Relaxed structures: Li4Cd2PbSn

One point defect at a time was put into Li4Cd2PbSn: Li vacancy (14-fold site); Sn vacancy. The perfect cell has 32 atoms. Its lattice was held, and the atoms relaxed.

A neutral Li vacancy (14-fold site) in Li4Cd2PbSn (R-3m), 32-atom cell, relaxed in PBE (VASP):
{"group": "R3m", "cell": {"a": 9.611, "c": 23.566}, "sites": [["Cd", "3a", 0, 0, 0.2385], ["Cd", "3a", 0, 0, 0.7505], ["Cd", "9b", 0.0166, 0.5083, 0.7537], ["Cd", "9b", 0.1668, 0.3336, 0.5828], ["Li", "3a", 0, 0, 0.3771], ["Li", "3a", 0, 0, 0.624], ["Li", "3a", 0, 0, 0.8731], ["Li", "9b", 0.0009, 0.5004, 0.1264], ["Li", "9b", 0.0046, 0.5023, 0.3753], ["Li", "9b", 0.1681, 0.3362, 0.9565], ["Li", "9b", 0.1694, 0.3388, 0.2086], ["Pb", "3a", 0, 0, 0.0038], ["Pb", "9b", 0.0006, 0.5003, 0.0004], ["Sn", "3a", 0, 0, 0.5008], ["Sn", "9b", 0.1721, 0.3443, 0.8316]]}

A neutral Sn vacancy in Li4Cd2PbSn (R-3m), 32-atom cell, relaxed in PBE (VASP):
{"group": "R-3m", "cell": {"a": 9.611, "c": 23.566}, "sites": [["Cd", "6c", 0, 0, 0.2488], ["Cd", "18h", 0.0057, 0.5029, 0.7497], ["Li", "6c", 0, 0, 0.1265], ["Li", "6c", 0, 0, 0.3803], ["Li", "18h", 0.0007, 0.5004, 0.3763], ["Li", "18h", 0.0051, 0.5025, 0.127], ["Pb", "3a", 0, 0, 0], ["Pb", "9e", 0, 0.5, 0], ["Sn", "9d", 0, 0.5, 0.5]]}
